Relaxed structures: Y2Sc2O

In Y2Sc2O, one Sc atom in 12 (12-fold site) was replaced by Zr, In or Lu. All runs used one cell of 30 atoms, in which the atoms and the lattice relaxed.

Y2Sc2O (P4/mmm), relaxed in r2SCAN+SOC:
{"group": "P4/mmm", "cell": {"a": 5.095, "c": 4.221}, "sites": [["O", "1b", 0, 0, 0.5], ["Sc", "1a", 0, 0, 0], ["Sc", "1c", 0.5, 0.5, 0], ["Y", "2e", 0, 0.5, 0.5]]}

Y2Sc2O (P4/mmm), relaxed in HSE06:
{"group": "P4/mmm", "cell": {"a": 5.191, "c": 4.143}, "sites": [["O", "1b", 0, 0, 0.5], ["Sc", "1a", 0, 0, 0], ["Sc", "1c", 0.5, 0.5, 0], ["Y", "2e", 0, 0.5, 0.5]]}

Zr substituting for Sc (12-fold site) in Y2Sc2O (P4/mmm), 1 in 12, relaxed in r2SCAN:
{"group": "I4/mmm", "cell": {"a": 7.173, "c": 25.423}, "sites": [["O", "4d", 0, 0.5, 0.25], ["O", "8g", 0, 0.5, 0.0838], ["Sc", "2b", 0, 0, 0.5], ["Sc", "4c", 0, 0.5, 0], ["Sc", "4e", 0, 0, 0.1671], ["Sc", "4e", 0, 0, 0.3347], ["Sc", "8g", 0, 0.5, 0.1667], ["Y", "8f", 0.25, 0.25, 0.25], ["Y", "16m", 0.2469, 0.2469, 0.083], ["Zr", "2a", 0, 0, 0]]}

Zr substituting for Sc (12-fold site) in Y2Sc2O (P4/mmm), 1 in 12, relaxed in PBEsol:
{"group": "I4/mmm", "cell": {"a": 6.99, "c": 25.507}, "sites": [["O", "4d", 0, 0.5, 0.25], ["O", "8g", 0, 0.5, 0.0837], ["Sc", "2b", 0, 0, 0.5], ["Sc", "4c", 0, 0.5, 0], ["Sc", "4e", 0, 0, 0.167], ["Sc", "4e", 0, 0, 0.3343], ["Sc", "8g", 0, 0.5, 0.1667], ["Y", "8f", 0.25, 0.25, 0.25], ["Y", "16m", 0.2474, 0.2474, 0.0829], ["Zr", "2a", 0, 0, 0]]}

Zr substituting for Sc (12-fold site) in Y2Sc2O (P4/mmm), 1 in 12, relaxed in r2SCAN+SOC:
{"group": "I4/mmm", "cell": {"a": 7.172, "c": 25.431}, "sites": [["O", "4d", 0, 0.5, 0.25], ["O", "8g", 0, 0.5, 0.0838], ["Sc", "2b", 0, 0, 0.5], ["Sc", "4c", 0, 0.5, 0], ["Sc", "4e", 0, 0, 0.1671], ["Sc", "4e", 0, 0, 0.3347], ["Sc", "8g", 0, 0.5, 0.1667], ["Y", "8f", 0.25, 0.25, 0.25], ["Y", "16m", 0.2469, 0.2469, 0.0829], ["Zr", "2a", 0, 0, 0]]}

Zr substituting for Sc (12-fold site) in Y2Sc2O (P4/mmm), 1 in 12, relaxed in HSE06:
{"group": "I4/mmm", "cell": {"a": 7.278, "c": 25.045}, "sites": [["O", "4d", 0, 0.5, 0.25], ["O", "8g", 0, 0.5, 0.0838], ["Sc", "2b", 0, 0, 0.5], ["Sc", "4c", 0, 0.5, 0], ["Sc", "4e", 0, 0, 0.1669], ["Sc", "4e", 0, 0, 0.3351], ["Sc", "8g", 0, 0.5, 0.1667], ["Y", "8f", 0.25, 0.25, 0.25], ["Y", "16m", 0.2462, 0.2462, 0.083], ["Zr", "2a", 0, 0, 0]]}

In substituting for Sc (12-fold site) in Y2Sc2O (P4/mmm), 1 in 12, relaxed in r2SCAN:
{"group": "I4/mmm", "cell": {"a": 7.153, "c": 25.486}, "sites": [["In", "2a", 0, 0, 0], ["O", "4d", 0, 0.5, 0.25], ["O", "8g", 0, 0.5, 0.0826], ["Sc", "2b", 0, 0, 0.5], ["Sc", "4c", 0, 0.5, 0], ["Sc", "4e", 0, 0, 0.168], ["Sc", "4e", 0, 0, 0.3317], ["Sc", "8g", 0, 0.5, 0.1666], ["Y", "8f", 0.25, 0.25, 0.25], ["Y", "16m", 0.2491, 0.2491, 0.416]]}

In substituting for Sc (12-fold site) in Y2Sc2O (P4/mmm), 1 in 12, relaxed in PBEsol:
{"group": "I4/mmm", "cell": {"a": 6.973, "c": 25.561}, "sites": [["In", "2a", 0, 0, 0], ["O", "4d", 0, 0.5, 0.25], ["O", "8g", 0, 0.5, 0.0827], ["Sc", "2b", 0, 0, 0.5], ["Sc", "4c", 0, 0.5, 0], ["Sc", "4e", 0, 0, 0.1675], ["Sc", "4e", 0, 0, 0.3319], ["Sc", "8g", 0, 0.5, 0.1664], ["Y", "8f", 0.25, 0.25, 0.25], ["Y", "16m", 0.2491, 0.2491, 0.4166]]}

In substituting for Sc (12-fold site) in Y2Sc2O (P4/mmm), 1 in 12, relaxed in r2SCAN+SOC:
{"group": "I4/mmm", "cell": {"a": 7.151, "c": 25.495}, "sites": [["In", "2a", 0, 0, 0], ["O", "4d", 0, 0.5, 0.25], ["O", "8g", 0, 0.5, 0.0826], ["Sc", "2b", 0, 0, 0.5], ["Sc", "4c", 0, 0.5, 0], ["Sc", "4e", 0, 0, 0.1681], ["Sc", "4e", 0, 0, 0.3317], ["Sc", "8g", 0, 0.5, 0.1666], ["Y", "8f", 0.25, 0.25, 0.25], ["Y", "16m", 0.2491, 0.2491, 0.416]]}

In substituting for Sc (12-fold site) in Y2Sc2O (P4/mmm), 1 in 12, relaxed in HSE06:
{"group": "I4/mmm", "cell": {"a": 7.25, "c": 25.12}, "sites": [["In", "2a", 0, 0, 0], ["O", "4d", 0, 0.5, 0.25], ["O", "8g", 0, 0.5, 0.0825], ["Sc", "2b", 0, 0, 0.5], ["Sc", "4c", 0, 0.5, 0], ["Sc", "4e", 0, 0, 0.168], ["Sc", "4e", 0, 0, 0.332], ["Sc", "8g", 0, 0.5, 0.1666], ["Y", "8f", 0.25, 0.25, 0.25], ["Y", "16m", 0.2484, 0.2484, 0.4153]]}

Lu substituting for Sc (12-fold site) in Y2Sc2O (P4/mmm), 1 in 12, relaxed in r2SCAN:
{"group": "I4/mmm", "cell": {"a": 7.225, "c": 25.324}, "sites": [["Lu", "2a", 0, 0, 0], ["O", "4d", 0, 0.5, 0.25], ["O", "8g", 0, 0.5, 0.0836], ["Sc", "2b", 0, 0, 0.5], ["Sc", "4c", 0, 0.5, 0], ["Sc", "4e", 0, 0, 0.1667], ["Sc", "4e", 0, 0, 0.333], ["Sc", "8g", 0, 0.5, 0.1668], ["Y", "8f", 0.25, 0.25, 0.25], ["Y", "16m", 0.2487, 0.2487, 0.4158]]}

Lu substituting for Sc (12-fold site) in Y2Sc2O (P4/mmm), 1 in 12, relaxed in PBEsol:
{"group": "I4/mmm", "cell": {"a": 7.018, "c": 25.507}, "sites": [["Lu", "2a", 0, 0, 0], ["O", "4d", 0, 0.5, 0.25], ["O", "8g", 0, 0.5, 0.0837], ["Sc", "2b", 0, 0, 0.5], ["Sc", "4c", 0, 0.5, 0], ["Sc", "4e", 0, 0, 0.1669], ["Sc", "4e", 0, 0, 0.3331], ["Sc", "8g", 0, 0.5, 0.1669], ["Y", "8f", 0.25, 0.25, 0.25], ["Y", "16m", 0.249, 0.249, 0.4158]]}

Lu substituting for Sc (12-fold site) in Y2Sc2O (P4/mmm), 1 in 12, relaxed in r2SCAN+SOC:
{"group": "I4/mmm", "cell": {"a": 7.223, "c": 25.334}, "sites": [["Lu", "2a", 0, 0, 0], ["O", "4d", 0, 0.5, 0.25], ["O", "8g", 0, 0.5, 0.0836], ["Sc", "2b", 0, 0, 0.5], ["Sc", "4c", 0, 0.5, 0], ["Sc", "4e", 0, 0, 0.1667], ["Sc", "4e", 0, 0, 0.333], ["Sc", "8g", 0, 0.5, 0.1668], ["Y", "8f", 0.25, 0.25, 0.25], ["Y", "16m", 0.2487, 0.2487, 0.4158]]}

Lu substituting for Sc (12-fold site) in Y2Sc2O (P4/mmm), 1 in 12, relaxed in HSE06:
{"group": "I4/mmm", "cell": {"a": 7.377, "c": 24.833}, "sites": [["Lu", "2a", 0, 0, 0], ["O", "4d", 0, 0.5, 0.25], ["O", "8g", 0, 0.5, 0.0836], ["Sc", "2b", 0, 0, 0.5], ["Sc", "4c", 0, 0.5, 0], ["Sc", "4e", 0, 0, 0.1667], ["Sc", "4e", 0, 0, 0.3327], ["Sc", "8g", 0, 0.5, 0.1669], ["Y", "8f", 0.25, 0.25, 0.25], ["Y", "16m", 0.2481, 0.2481, 0.4154]]}
